Relaxed structures from a DFT study of As on Al's site in AlF3 (R-3c)

They can include metastable forms and reference structures, such as a clean host or a free molecule. Learned potentials proposed many of the starting structures, and made any amorphous part.

A periodic cell (37 Al, 1 As and 114 F atoms, charge +1, atomic moments summing to 0.9 μB), relaxed in r2SCAN:
152
Lattice="0 0 -12.4844 7.326 9.8692 4.1615 12.21 -1.4099 -4.1615" pbc="T T T"
F 12.773 0.019 -15.564
Al 12.199 1.48 -14.508
F 6.314 0.334 -13.528
F 11.198 0.342 -13.545
F 8.757 1.054 -13.528
F 13.624 1.09 -13.498
F 11.754 2.855 -13.501
Al 4.885 0 -12.485
Al 9.761 0.001 -12.474
Al 12.209 4.26 -12.459
F 3.415 -0.352 -11.458
F 10.194 1.415 -11.452
F 8.334 3.142 -11.458
F 5.893 3.885 -11.458
F 10.783 -1.061 -11.446
F 8.33 -0.343 -11.441
F 5.282 1.404 -11.444
F 3.44 3.158 -11.445
F 13.22 3.17 -11.439
F 10.775 3.909 -11.428
F 15.667 3.908 -11.437
F 12.638 5.657 -11.428
F 15.659 7.384 -11.426
F 18.015 8.232 -11.405
Al 4.873 2.826 -10.412
Al 9.763 2.825 -10.407
Al 14.654 2.827 -10.4
Al 12.21 7.062 -10.395
Al 17.038 7.005 -10.347
F 2.021 0.002 -9.384
F 6.886 0.008 -9.379
F 11.799 0 -9.361
F 13.649 1.748 -9.354
F 3.86 1.759 -9.366
F 8.749 1.755 -9.368
F 6.303 2.495 -9.378
F 11.194 2.483 -9.367
F 4.458 4.235 -9.366
F 9.333 4.244 -9.371
F 14.215 4.223 -9.35
F 6.319 5.974 -9.381
F 11.183 5.997 -9.362
F 11.781 8.469 -9.362
F 16.071 5.934 -9.339
F 8.728 6.736 -9.349
F 13.637 6.708 -9.349
F 16.666 8.435 -9.337
Al 2.445 1.416 -8.313
Al 7.3 1.424 -8.348
Al 12.207 1.416 -8.333
Al 4.883 5.639 -8.324
Al 9.768 5.639 -8.322
Al 14.626 5.624 -8.297
F 3.453 0.333 -7.291
F 8.29 0.327 -7.307
F 13.22 0.342 -7.261
F 1.015 1.062 -7.285
F 5.88 1.08 -7.296
F 10.753 1.064 -7.31
F 2.864 2.826 -7.278
F 7.744 2.823 -7.296
F 12.617 2.813 -7.279
F 5.901 4.593 -7.283
F 10.772 4.568 -7.28
F 15.646 4.558 -7.267
F 8.34 5.311 -7.284
F 13.201 5.297 -7.267
F 10.196 7.05 -7.264
F 15.065 7.044 -7.277
F 5.313 7.087 -7.297
F 13.203 8.795 -7.275
F 8.282 8.666 -7.243
Al 9.701 0.025 -6.299
Al 7.337 4.235 -6.251
Al 0 0 -6.242
Al 4.89 0.002 -6.246
Al 12.199 4.224 -6.234
Al 9.834 8.435 -6.185
Al 14.646 8.458 -6.238
F 6.333 -0.335 -5.209
F 11.254 -0.207 -5.242
F 4.471 1.415 -5.208
F 9.34 1.41 -5.22
F 14.223 1.372 -5.188
F 11.195 3.149 -5.2
F 6.335 3.162 -5.217
F 3.889 3.902 -5.218
F 8.764 3.891 -5.205
F 13.635 3.867 -5.201
F 6.919 5.647 -5.205
F 11.792 5.637 -5.188
F 16.672 5.634 -5.206
F 8.783 7.396 -5.175
F 13.656 7.38 -5.188
F 18.521 7.398 -5.2
F 6.316 8.118 -5.223
F 11.246 8.132 -5.177
F 16.083 8.127 -5.194
Al 4.91 2.835 -4.187
Al 9.768 2.82 -4.163
Al 14.653 2.82 -4.16
Al 7.329 7.043 -4.152
Al 17.09 7.043 -4.172
Al 12.236 7.036 -4.136
F 2.87 0.024 -3.148
F 7.755 -0.009 -3.123
F 10.807 1.724 -3.135
F 5.899 1.751 -3.135
F 3.465 2.526 -3.146
F 8.353 2.462 -3.122
F 13.217 2.485 -3.103
F 5.321 4.237 -3.134
F 10.203 4.216 -3.114
F 15.078 4.225 -3.118
F 8.342 5.976 -3.117
F 13.233 5.965 -3.106
F 5.887 6.712 -3.13
F 10.787 6.704 -3.116
F 15.676 6.701 -3.118
F 7.737 8.459 -3.124
F 12.65 8.452 -3.105
F 17.515 8.457 -3.1
Al 7.326 1.398 -2.089
Al 2.497 1.455 -2.137
Al 4.882 5.633 -2.085
Al 9.773 5.635 -2.077
Al 14.663 5.633 -2.073
F 1.52 0.227 -1.08
F 3.877 1.075 -1.058
F 6.898 2.803 -1.057
F 8.76 4.55 -1.057
F 3.869 4.552 -1.048
F 13.643 4.575 -1.026
F 6.316 5.29 -1.046
F 11.202 5.317 -1.027
F 16.096 5.301 -1.039
F 9.341 7.045 -1.033
F 14.254 7.055 -1.04
F 11.206 8.802 -1.044
F 16.121 8.811 -1.026
F 8.753 9.52 -1.039
As 0 0 0
Al 7.327 4.2 -0.026
Al 9.775 8.459 -0.01
Al 14.651 8.46 0.001
F 7.782 5.605 1.016
F 5.912 7.37 1.013
F 10.779 7.406 1.044
F 13.222 8.126 1.043
F 8.338 8.118 1.06
Al 7.337 6.979 2.024
F 6.763 8.44 3.08

A periodic cell (15 Al, 1 As and 48 F atoms, charge -1, atomic moments summing to 0.6 μB), relaxed in r2SCAN:
64
Lattice="-4.884 -8.4593 0 -9.768 0 0 -4.884 -2.8198 -8.323" pbc="T T T"
As -9.633 -10.745 -7.909
F -17.819 -9.911 -7.338
F -14.265 -9.905 -7.278
F -16.065 -8.096 -7.307
F -11.228 -8.135 -7.298
F -8.798 -7.456 -7.331
F -13.654 -7.413 -7.286
F -11.798 -5.682 -7.258
F -6.977 -5.687 -7.287
F -8.855 -3.966 -7.266
F -11.193 -3.246 -7.298
F -6.579 -3.12 -7.225
F -13.698 -3.983 -7.081
Al -14.673 -8.48 -6.261
Al -9.792 -8.476 -6.237
Al -12.199 -4.261 -6.208
Al -7.389 -4.274 -6.241
F -5.896 -4.591 -5.253
F -10.8 -9.599 -5.242
F -15.707 -9.516 -5.221
F -13.242 -8.846 -5.237
F -15.076 -7.067 -5.226
F -10.213 -7.053 -5.219
F -8.344 -5.365 -5.187
F -10.752 -4.574 -5.201
F -12.626 -2.858 -5.15
F -8.408 -8.801 -5.134
F -13.178 -5.353 -5.139
F -7.824 -2.896 -5.124
Al -4.906 -5.658 -4.183
Al -7.358 -1.443 -4.172
Al -9.774 -5.639 -4.145
Al -2.453 -1.421 -4.149
F -11.717 -8.435 -3.272
F -13.669 -6.727 -3.151
F -11.218 -5.966 -3.151
F -6.417 -5.947 -3.247
F -11.208 -2.526 -3.184
F -6.927 -8.459 -3.122
F -8.81 -6.745 -3.117
F -9.351 -4.23 -3.107
F -4.51 -4.249 -3.13
F -6.331 -2.488 -3.125
F -3.888 -1.778 -3.119
F -8.771 -1.741 -3.126
Al -12.19 -7.085 -2.141
Al -7.347 -7.022 -2.102
Al -4.905 -2.84 -2.089
Al -9.812 -2.774 -2.048
F -13.057 -8.266 -1.247
F -5.872 -7.053 -1.186
F -10.727 -7.387 -1.088
F -12.641 -5.651 -1.12
F -7.844 -5.593 -1.086
F -10.793 -3.957 -1.067
F -3.484 -3.199 -1.055
F -10.365 -1.484 -1.089
F -5.309 -1.417 -1.077
F -8.315 -8.115 -1.022
F -5.923 -3.894 -1.045
F -8.355 -3.134 -1.023
Al -12.22 -4.27 -0.037
Al -7.364 -4.229 -0.017
Al -4.895 -0.024 -0.015

A periodic cell (16 Al and 48 F atoms), relaxed in HSE06:
64
Lattice="-4.884 -8.4593 0 -9.768 0 0 -4.884 -2.8198 -8.323" pbc="T T T"
F -14.24 -9.87 -7.282
F -9.356 -9.87 -7.282
F -16.079 -8.112 -7.283
F -11.196 -8.112 -7.283
F -13.638 -7.397 -7.283
F -8.754 -7.397 -7.283
F -11.798 -5.64 -7.282
F -6.914 -5.64 -7.282
F -13.638 -3.882 -7.283
F -8.754 -3.882 -7.283
F -11.196 -3.168 -7.283
F -6.312 -3.168 -7.283
Al -14.652 -8.459 -6.242
Al -9.768 -8.459 -6.242
Al -12.21 -4.23 -6.242
Al -7.326 -4.23 -6.242
F -15.666 -9.521 -5.202
F -10.782 -9.521 -5.202
F -13.224 -8.807 -5.202
F -8.341 -8.807 -5.202
F -15.064 -7.049 -5.202
F -10.18 -7.049 -5.202
F -13.224 -5.292 -5.201
F -8.34 -5.292 -5.201
F -10.783 -4.577 -5.202
F -5.899 -4.577 -5.202
F -12.622 -2.819 -5.202
F -7.738 -2.819 -5.202
Al -9.768 -5.64 -4.162
Al -4.884 -5.64 -4.162
Al -7.326 -1.41 -4.162
Al -2.442 -1.41 -4.162
F -11.798 -8.46 -3.121
F -6.914 -8.46 -3.121
F -13.637 -6.702 -3.121
F -8.754 -6.702 -3.121
F -11.196 -5.987 -3.122
F -6.312 -5.987 -3.122
F -9.356 -4.23 -3.121
F -4.472 -4.23 -3.121
F -11.195 -2.472 -3.121
F -6.311 -2.472 -3.121
F -8.754 -1.758 -3.122
F -3.87 -1.758 -3.122
Al -12.21 -7.049 -2.081
Al -7.326 -7.049 -2.081
Al -9.768 -2.82 -2.081
Al -4.884 -2.82 -2.081
F -13.224 -8.112 -1.04
F -8.34 -8.112 -1.04
F -10.783 -7.397 -1.04
F -5.899 -7.397 -1.04
F -12.622 -5.639 -1.041
F -7.738 -5.639 -1.041
F -10.782 -3.882 -1.04
F -5.898 -3.882 -1.04
F -8.341 -3.167 -1.04
F -3.457 -3.167 -1.04
F -10.18 -1.409 -1.041
F -5.296 -1.409 -1.041
Al -7.326 -4.23 0
Al -2.442 -4.23 0
Al -4.884 0 0
Al 0 0 0

A periodic cell (15 Al, 1 As and 48 F atoms, charge +2), relaxed in HSE06:
64
Lattice="-4.884 -8.4593 0 -9.768 0 0 -4.884 -2.8198 -8.323" pbc="T T T"
F -9.222 -9.977 -7.327
F -14.286 -9.882 -7.283
F -16.064 -8.063 -7.282
F -11.139 -8.149 -7.326
F -13.601 -7.433 -7.283
F -8.744 -7.422 -7.253
F -11.818 -5.634 -7.254
F -6.91 -5.575 -7.326
F -13.791 -3.943 -7.332
F -8.734 -3.864 -7.253
F -11.253 -3.198 -7.329
F -6.283 -3.002 -7.331
Al -14.65 -8.459 -6.24
Al -9.802 -8.355 -6.168
Al -12.1 -4.25 -6.168
Al -7.395 -4.312 -6.168
F -15.692 -9.495 -5.198
F -10.783 -9.521 -5.247
F -13.231 -8.845 -5.2
F -8.38 -8.801 -5.195
F -15.025 -7.039 -5.198
F -10.298 -6.994 -5.191
F -8.325 -5.421 -5.189
F -13.198 -5.256 -5.195
F -5.895 -4.579 -5.248
F -10.674 -4.5 -5.189
F -7.716 -2.857 -5.197
F -12.621 -2.817 -5.248
Al -14.65 -5.64 -4.163
Al -9.767 -5.639 -4.162
Al -12.208 -1.41 -4.163
Al -7.323 -1.41 -4.163
F -6.911 -8.462 -3.078
F -11.816 -8.422 -3.129
F -8.858 -6.779 -3.135
F -13.637 -6.701 -3.077
F -6.335 -6.024 -3.132
F -11.208 -5.858 -3.135
F -9.234 -4.285 -3.133
F -4.507 -4.241 -3.127
F -11.152 -2.477 -3.13
F -6.301 -2.434 -3.125
F -8.748 -1.758 -3.079
F -3.84 -1.784 -3.127
Al -12.137 -6.968 -2.157
Al -7.432 -7.029 -2.157
Al -9.73 -2.923 -2.157
Al -4.881 -2.82 -2.085
F -10.798 -7.416 -1.072
F -7.713 -5.646 -1.071
F -10.788 -3.856 -1.071
F -13.248 -8.276 -0.996
F -8.278 -8.081 -0.996
F -5.737 -7.336 -0.997
F -12.622 -5.705 -0.998
F -5.931 -3.846 -1.042
F -3.467 -3.216 -1.044
F -8.392 -3.13 -0.999
F -5.245 -1.397 -1.042
F -10.304 -1.301 -1.001
Al -12.208 -4.23 -0.001
Al -7.323 -4.23 -0.001
Al -4.881 0 -0.001
As 0.001 0.001 0.001

A periodic cell (15 Al, 1 As and 48 F atoms, charge +1, net moment 1 μB), relaxed in HSE06:
64
Lattice="-4.884 -8.4593 0 -9.768 0 0 -4.884 -2.8198 -8.323" pbc="T T T"
F -14.273 -9.888 -7.285
F -9.218 -9.867 -7.253
F -11.158 -8.152 -7.327
F -16.073 -8.087 -7.284
F -13.614 -7.429 -7.286
F -8.745 -7.39 -7.259
F -11.787 -5.665 -7.259
F -6.909 -5.6 -7.327
F -13.696 -4.019 -7.257
F -8.773 -3.891 -7.258
F -11.243 -3.196 -7.329
F -6.394 -3.062 -7.258
Al -14.652 -8.468 -6.248
Al -9.781 -8.403 -6.202
Al -12.148 -4.26 -6.203
Al -7.376 -4.281 -6.203
F -15.688 -9.507 -5.209
F -10.79 -9.538 -5.247
F -13.233 -8.846 -5.211
F -8.367 -8.785 -5.168
F -15.034 -7.05 -5.209
F -10.257 -7.025 -5.203
F -8.33 -5.381 -5.201
F -13.185 -5.291 -5.167
F -5.888 -4.587 -5.247
F -10.717 -4.535 -5.202
F -7.75 -2.865 -5.169
F -12.628 -2.818 -5.247
Al -14.652 -5.649 -4.169
Al -9.768 -5.648 -4.169
Al -12.21 -1.419 -4.169
Al -7.327 -1.418 -4.169
F -11.786 -8.431 -3.169
F -6.352 -6.004 -3.171
F -11.17 -2.512 -3.17
F -6.909 -8.477 -3.091
F -8.819 -6.76 -3.136
F -13.648 -6.71 -3.091
F -11.207 -5.915 -3.136
F -9.28 -4.271 -3.134
F -4.503 -4.245 -3.129
F -6.303 -2.45 -3.128
F -8.747 -1.759 -3.092
F -3.849 -1.789 -3.129
Al -12.161 -7.016 -2.135
Al -7.388 -7.037 -2.135
Al -9.756 -2.893 -2.135
Al -4.884 -2.828 -2.09
F -13.142 -8.234 -1.08
F -10.764 -7.404 -1.079
F -5.841 -7.277 -1.081
F -7.75 -5.632 -1.079
F -10.792 -3.907 -1.079
F -5.923 -3.867 -1.052
F -3.464 -3.209 -1.054
F -10.32 -1.43 -1.084
F -5.265 -1.408 -1.053
F -8.295 -8.1 -1.008
F -12.627 -5.697 -1.011
F -8.379 -3.145 -1.011
Al -12.21 -4.238 -0.008
Al -7.326 -4.238 -0.007
As -9.769 -0.009 -0.01
Al -4.885 -0.009 -0.008

A periodic cell (15 Al, 1 As and 48 F atoms), relaxed in HSE06:
64
Lattice="-4.884 -8.4593 0 -9.768 0 0 -4.884 -2.8198 -8.323" pbc="T T T"
F -14.267 -9.891 -7.279
F -11.158 -8.151 -7.329
F -16.075 -8.092 -7.28
F -13.613 -7.425 -7.279
F -6.907 -5.602 -7.329
F -11.241 -3.195 -7.331
F -9.138 -9.763 -7.19
F -8.742 -7.324 -7.244
F -11.734 -5.699 -7.245
F -13.644 -4.128 -7.197
F -8.83 -3.924 -7.246
F -6.519 -3.051 -7.197
Al -14.653 -8.469 -6.252
Al -9.756 -8.417 -6.214
Al -12.172 -4.273 -6.215
Al -7.377 -4.254 -6.216
F -5.88 -4.587 -5.251
F -15.69 -9.502 -5.216
F -10.794 -9.545 -5.249
F -13.238 -8.85 -5.216
F -15.028 -7.052 -5.217
F -10.248 -7.031 -5.205
F -8.331 -5.37 -5.205
F -10.728 -4.543 -5.204
F -12.631 -2.811 -5.249
F -8.362 -8.737 -5.106
F -13.15 -5.319 -5.11
F -7.793 -2.884 -5.111
Al -14.654 -5.648 -4.17
Al -9.768 -5.648 -4.168
Al -12.211 -1.418 -4.169
Al -7.326 -1.42 -4.17
F -11.749 -8.414 -3.225
F -6.388 -5.98 -3.229
F -11.174 -2.551 -3.224
F -6.906 -8.487 -3.087
F -8.81 -6.755 -3.131
F -13.658 -6.708 -3.09
F -11.207 -5.927 -3.132
F -9.291 -4.266 -3.131
F -4.508 -4.245 -3.124
F -6.3 -2.448 -3.123
F -8.741 -1.751 -3.089
F -3.848 -1.795 -3.124
Al -12.165 -7.041 -2.123
Al -7.365 -7.026 -2.123
Al -9.775 -2.878 -2.124
Al -4.884 -2.828 -2.088
F -13.039 -8.243 -1.146
F -10.719 -7.38 -1.089
F -5.886 -7.181 -1.15
F -7.796 -5.603 -1.09
F -10.794 -3.958 -1.09
F -5.92 -3.874 -1.06
F -3.46 -3.203 -1.061
F -10.373 -1.517 -1.146
F -5.274 -1.408 -1.061
F -8.301 -8.104 -1.008
F -12.629 -5.689 -1.01
F -8.373 -3.149 -1.01
Al -12.211 -4.236 -0.007
Al -7.324 -4.24 -0.007
As -9.769 -0.005 -0.003
Al -4.886 -0.011 -0.007

A periodic cell (15 Al, 1 As and 48 F atoms, charge -1, net moment 1 μB), relaxed in HSE06:
64
Lattice="-4.884 -8.4593 0 -9.768 0 0 -4.884 -2.8198 -8.323" pbc="T T T"
F -11.109 -8.14 -7.353
F -14.262 -9.905 -7.269
F -16.077 -8.096 -7.273
F -13.594 -7.45 -7.268
F -11.734 -5.706 -7.252
F -6.865 -5.628 -7.321
F -11.235 -3.198 -7.34
F -8.749 -7.157 -7.226
F -13.648 -4.185 -7.183
F -8.862 -3.956 -7.247
F -6.596 -3.094 -7.245
F -8.749 -9.511 -7.103
Al -14.657 -8.474 -6.258
Al -9.677 -8.397 -6.226
Al -12.19 -4.264 -6.228
Al -7.374 -4.272 -6.24
F -10.783 -9.538 -5.28
F -5.876 -4.587 -5.25
F -12.667 -2.794 -5.283
F -15.706 -9.486 -5.235
F -13.25 -8.862 -5.21
F -15.016 -7.051 -5.229
F -10.249 -7.03 -5.203
F -8.323 -5.367 -5.201
F -10.736 -4.558 -5.224
F -13.142 -5.319 -5.093
F -7.784 -2.889 -5.117
F -8.372 -8.652 -4.954
Al -14.651 -5.653 -4.174
Al -9.767 -5.654 -4.173
Al -12.207 -1.423 -4.173
Al -7.323 -1.423 -4.175
F -11.16 -2.654 -3.393
F -6.391 -5.988 -3.254
F -11.75 -8.419 -3.229
F -6.866 -8.511 -3.064
F -13.658 -6.719 -3.098
F -8.797 -6.749 -3.122
F -11.21 -5.942 -3.145
F -9.284 -4.278 -3.144
F -4.515 -4.255 -3.12
F -6.28 -2.444 -3.14
F -8.746 -1.769 -3.072
F -3.826 -1.818 -3.113
Al -12.164 -7.036 -2.107
Al -7.343 -7.044 -2.118
Al -9.85 -2.907 -2.124
Al -4.875 -2.831 -2.091
F -10.763 -1.781 -1.251
F -5.886 -7.122 -1.162
F -12.953 -8.207 -1.103
F -10.678 -7.354 -1.098
F -7.798 -5.602 -1.095
F -10.783 -4.14 -1.122
F -5.936 -3.857 -1.081
F -3.453 -3.205 -1.077
F -5.273 -1.402 -1.079
F -8.301 -8.109 -1.007
F -12.666 -5.672 -1.03
F -8.418 -3.168 -0.997
Al -12.208 -4.241 -0.013
Al -7.323 -4.243 -0.013
As -9.772 -0.009 -0.002
Al -4.884 -0.014 -0.012

A periodic cell (15 Al, 1 As and 48 F atoms, charge -4), relaxed in HSE06:
64
Lattice="-4.884 -8.4593 0 -9.768 0 0 -4.884 -2.8198 -8.323" pbc="T T T"
Al -12.303 -6.992 -8.274
Al -9.805 -2.867 -8.284
F -16.048 -8.107 -7.277
F -8.801 -7.552 -7.285
F -7.06 -5.772 -7.259
F -14.255 -9.908 -7.235
F -11.271 -7.945 -7.223
F -13.696 -7.392 -7.2
F -11.817 -5.612 -7.242
F -8.894 -3.986 -7.215
F -6.527 -3.252 -7.238
F -11.207 -3.172 -7.233
F -13.73 -4.061 -7.09
F -18.025 -9.908 -6.972
Al -9.747 -9.086 -6.825
Al -7.359 -4.297 -6.251
Al -14.697 -8.495 -6.225
Al -12.323 -4.211 -6.217
F -10.83 -9.704 -5.472
F -15.766 -9.513 -5.234
F -13.282 -8.878 -5.22
F -15.078 -7.119 -5.153
F -5.924 -4.69 -5.203
F -10.843 -4.523 -5.151
F -10.25 -6.951 -5.148
F -13.203 -5.391 -5.078
F -8.359 -5.292 -5.136
F -7.812 -2.9 -5.137
F -12.71 -2.892 -5.044
F -8.558 -8.815 -4.949
Al -12.177 -9.896 -4.255
Al -7.426 -9.845 -4.157
Al -14.661 -5.702 -4.106
Al -9.83 -5.675 -4.136
F -11.636 -8.425 -3.435
F -11.178 -2.494 -3.268
F -6.39 -6.02 -3.201
F -4.533 -4.206 -3.177
F -6.223 -2.419 -3.238
F -6.96 -8.476 -3.104
F -13.588 -6.794 -3.142
F -9.411 -4.23 -3.081
F -8.688 -1.802 -3.132
F -8.768 -6.683 -3.022
F -11.223 -5.999 -3.045
F -3.814 -1.823 -2.953
Al -12.157 -7.25 -2.071
Al -4.936 -2.853 -2.065
Al -9.863 -2.762 -2.061
Al -7.328 -7.066 -1.948
F -12.599 -8.653 -1.268
F -5.006 -5.547 -1.2
F -10.481 -1.513 -1.152
F -10.593 -7.372 -1.074
F -10.931 -3.947 -1.095
F -6.208 -3.607 -1.128
F -8.364 -8.205 -0.969
F -12.453 -5.838 -0.981
F -7.902 -5.528 -1.023
F -3.595 -3.323 -0.996
F -5.287 -1.422 -1.036
F -8.545 -3.153 -0.92
As -5.329 -7.327 -0.635
Al -12.288 -4.366 -0.002

A periodic cell (16 Al and 48 F atoms), relaxed in DD-RSH-CAM:
64
Lattice="-4.884 -8.4593 0 -9.768 0 0 -4.884 -2.8198 -8.323" pbc="T T T"
F -14.373 -9.87 -7.282
F -9.49 -9.87 -7.282
F -16.013 -7.996 -7.282
F -11.129 -7.996 -7.282
F -13.571 -7.513 -7.284
F -8.687 -7.513 -7.284
F -11.931 -5.64 -7.282
F -7.048 -5.64 -7.282
F -13.571 -3.767 -7.282
F -8.687 -3.767 -7.282
F -11.129 -3.284 -7.284
F -6.245 -3.284 -7.284
Al -14.652 -8.459 -6.242
Al -9.768 -8.459 -6.242
Al -12.21 -4.23 -6.242
Al -7.326 -4.23 -6.242
F -15.733 -9.406 -5.201
F -10.849 -9.406 -5.201
F -13.291 -8.922 -5.202
F -8.407 -8.922 -5.202
F -14.931 -7.049 -5.203
F -10.047 -7.049 -5.203
F -13.291 -5.176 -5.201
F -8.407 -5.176 -5.201
F -10.849 -4.693 -5.202
F -5.965 -4.693 -5.202
F -12.488 -2.819 -5.203
F -7.604 -2.819 -5.203
Al -9.768 -5.64 -4.162
Al -4.884 -5.64 -4.162
Al -7.326 -1.41 -4.162
Al -2.442 -1.41 -4.162
F -11.931 -8.46 -3.12
F -7.047 -8.46 -3.12
F -13.571 -6.587 -3.121
F -8.687 -6.587 -3.121
F -11.129 -6.103 -3.122
F -6.245 -6.103 -3.122
F -9.489 -4.23 -3.12
F -4.605 -4.23 -3.12
F -11.129 -2.357 -3.121
F -6.245 -2.357 -3.121
F -8.687 -1.874 -3.122
F -3.803 -1.874 -3.122
Al -12.21 -7.049 -2.081
Al -7.326 -7.049 -2.081
Al -9.768 -2.82 -2.081
Al -4.884 -2.82 -2.081
F -13.291 -7.996 -1.039
F -8.407 -7.996 -1.039
F -10.849 -7.512 -1.041
F -5.965 -7.512 -1.041
F -12.489 -5.639 -1.041
F -7.605 -5.639 -1.041
F -10.849 -3.766 -1.039
F -5.965 -3.766 -1.039
F -8.407 -3.283 -1.041
F -3.523 -3.283 -1.041
F -10.046 -1.409 -1.041
F -5.162 -1.409 -1.041
Al -7.326 -4.23 0
Al -2.442 -4.23 0
Al -4.884 0 0
Al 0 0 0

A periodic cell (15 Al, 1 As and 48 F atoms, charge +2), relaxed in DD-RSH-CAM:
64
Lattice="-4.884 -8.4593 0 -9.768 0 0 -4.884 -2.8198 -8.323" pbc="T T T"
F -9.354 -9.97 -7.343
F -14.429 -9.88 -7.285
F -11.073 -8.043 -7.335
F -15.991 -7.94 -7.284
F -13.531 -7.557 -7.287
F -7.034 -5.571 -7.334
F -13.722 -3.835 -7.347
F -11.194 -3.308 -7.337
F -6.224 -3.119 -7.349
F -8.672 -7.525 -7.238
F -11.945 -5.646 -7.236
F -8.681 -3.749 -7.237
Al -14.65 -8.459 -6.241
Al -9.791 -8.359 -6.172
Al -12.108 -4.258 -6.172
Al -7.398 -4.302 -6.171
F -10.854 -9.425 -5.265
F -5.942 -4.689 -5.267
F -12.501 -2.802 -5.267
F -15.763 -9.37 -5.198
F -13.303 -8.97 -5.2
F -8.45 -8.905 -5.179
F -14.88 -7.039 -5.199
F -10.173 -7.003 -5.188
F -8.38 -5.308 -5.184
F -13.251 -5.145 -5.178
F -10.745 -4.603 -5.185
F -7.593 -2.866 -5.181
Al -14.65 -5.64 -4.163
Al -9.767 -5.639 -4.162
Al -12.208 -1.41 -4.163
Al -7.324 -1.41 -4.162
F -7.031 -8.477 -3.058
F -11.938 -8.413 -3.145
F -8.788 -6.676 -3.139
F -13.59 -6.589 -3.059
F -6.282 -6.133 -3.148
F -11.153 -5.972 -3.14
F -9.36 -4.276 -3.136
F -4.652 -4.241 -3.127
F -11.083 -2.375 -3.146
F -6.228 -2.309 -3.126
F -8.677 -1.855 -3.061
F -3.769 -1.909 -3.128
Al -12.135 -6.979 -2.153
Al -7.423 -7.021 -2.154
Al -9.741 -2.919 -2.153
Al -4.882 -2.82 -2.084
F -10.85 -7.53 -1.089
F -7.586 -5.634 -1.089
F -10.86 -3.753 -1.087
F -13.305 -8.16 -0.98
F -8.337 -7.971 -0.988
F -5.809 -7.444 -0.98
F -12.498 -5.708 -0.99
F -6 -3.722 -1.039
F -3.54 -3.339 -1.041
F -8.459 -3.237 -0.99
F -5.101 -1.399 -1.04
F -10.178 -1.309 -0.984
Al -12.208 -4.23 -0.001
Al -7.324 -4.23 -0.001
As -9.764 0 -0.003
Al -4.882 0 -0.001

A periodic cell (15 Al, 1 As and 48 F atoms, charge +1, net moment 1 μB), relaxed in DD-RSH-CAM:
64
Lattice="-4.884 -8.4593 0 -9.768 0 0 -4.884 -2.8198 -8.323" pbc="T T T"
F -14.412 -9.886 -7.288
F -9.348 -9.866 -7.255
F -16.002 -7.968 -7.287
F -11.092 -8.044 -7.334
F -13.546 -7.55 -7.289
F -7.034 -5.597 -7.334
F -13.631 -3.907 -7.258
F -11.183 -3.306 -7.337
F -6.329 -3.177 -7.259
F -8.675 -7.49 -7.244
F -11.909 -5.676 -7.243
F -8.722 -3.781 -7.243
Al -14.652 -8.468 -6.248
Al -9.776 -8.404 -6.202
Al -12.151 -4.264 -6.202
Al -7.378 -4.277 -6.202
F -10.859 -9.434 -5.256
F -5.942 -4.699 -5.257
F -12.503 -2.809 -5.258
F -15.757 -9.386 -5.208
F -13.304 -8.966 -5.21
F -8.434 -8.887 -5.157
F -14.894 -7.051 -5.21
F -10.138 -7.028 -5.201
F -8.386 -5.277 -5.198
F -13.24 -5.182 -5.155
F -10.779 -4.635 -5.199
F -7.628 -2.872 -5.159
Al -14.652 -5.648 -4.169
Al -9.768 -5.648 -4.169
Al -12.211 -1.418 -4.169
Al -7.326 -1.419 -4.169
F -11.909 -8.425 -3.18
F -6.296 -6.114 -3.182
F -11.103 -2.408 -3.18
F -7.033 -8.488 -3.08
F -8.758 -6.661 -3.139
F -13.595 -6.597 -3.081
F -11.151 -6.02 -3.141
F -9.398 -4.268 -3.138
F -4.643 -4.246 -3.128
F -6.233 -2.33 -3.127
F -8.678 -1.861 -3.082
F -3.78 -1.91 -3.13
Al -12.158 -7.019 -2.136
Al -7.386 -7.032 -2.136
Al -9.76 -2.893 -2.136
Al -4.885 -2.828 -2.09
F -13.208 -8.12 -1.079
F -10.815 -7.516 -1.095
F -5.906 -7.39 -1.08
F -7.627 -5.62 -1.095
F -10.862 -3.806 -1.094
F -3.535 -3.329 -1.051
F -10.188 -1.43 -1.083
F -5.124 -1.41 -1.05
F -8.354 -7.991 -1.001
F -12.503 -5.699 -1.004
F -5.991 -3.746 -1.049
F -8.444 -3.252 -1.004
Al -12.21 -4.238 -0.007
Al -7.327 -4.238 -0.007
As -9.768 -0.008 -0.006
Al -4.884 -0.009 -0.007

A periodic cell (15 Al, 1 As and 48 F atoms), relaxed in DD-RSH-CAM:
64
Lattice="-4.884 -8.4593 0 -9.768 0 0 -4.884 -2.8198 -8.323" pbc="T T T"
F -14.405 -9.888 -7.282
F -11.093 -8.06 -7.348
F -16.006 -7.975 -7.283
F -13.548 -7.545 -7.284
F -7.02 -5.592 -7.346
F -11.194 -3.296 -7.349
F -9.245 -9.766 -7.16
F -8.674 -7.415 -7.221
F -11.846 -5.714 -7.22
F -13.594 -4.038 -7.167
F -8.788 -3.818 -7.22
F -6.464 -3.142 -7.165
Al -14.652 -8.468 -6.25
Al -9.759 -8.409 -6.203
Al -12.165 -4.274 -6.205
Al -7.382 -4.261 -6.204
F -10.864 -9.449 -5.259
F -5.93 -4.697 -5.259
F -12.51 -2.798 -5.26
F -15.759 -9.382 -5.216
F -13.307 -8.97 -5.218
F -14.89 -7.051 -5.219
F -10.157 -7.028 -5.201
F -8.379 -5.293 -5.198
F -10.77 -4.62 -5.2
F -8.429 -8.83 -5.087
F -13.196 -5.213 -5.09
F -7.68 -2.896 -5.09
Al -14.653 -5.648 -4.17
Al -9.77 -5.648 -4.169
Al -12.21 -1.419 -4.169
Al -7.325 -1.418 -4.17
F -11.858 -8.4 -3.245
F -6.342 -6.083 -3.249
F -11.106 -2.461 -3.244
F -7.028 -8.5 -3.078
F -8.769 -6.675 -3.136
F -13.608 -6.597 -3.079
F -11.159 -6.002 -3.136
F -9.382 -4.268 -3.135
F -4.649 -4.245 -3.121
F -6.229 -2.326 -3.122
F -3.778 -1.916 -3.122
F -8.67 -1.85 -3.08
Al -12.159 -7.035 -2.135
Al -7.373 -7.025 -2.135
Al -9.773 -2.884 -2.133
Al -4.885 -2.829 -2.088
F -13.093 -8.153 -1.178
F -5.936 -7.273 -1.184
F -10.27 -1.514 -1.177
F -10.76 -7.484 -1.115
F -7.682 -5.588 -1.115
F -10.862 -3.869 -1.113
F -5.987 -3.755 -1.056
F -3.531 -3.321 -1.057
F -5.133 -1.409 -1.058
F -8.346 -8 -0.989
F -12.516 -5.702 -0.992
F -8.44 -3.242 -0.991
Al -12.211 -4.237 -0.006
Al -7.324 -4.239 -0.006
As -9.766 -0.009 -0.009
Al -4.886 -0.01 -0.007
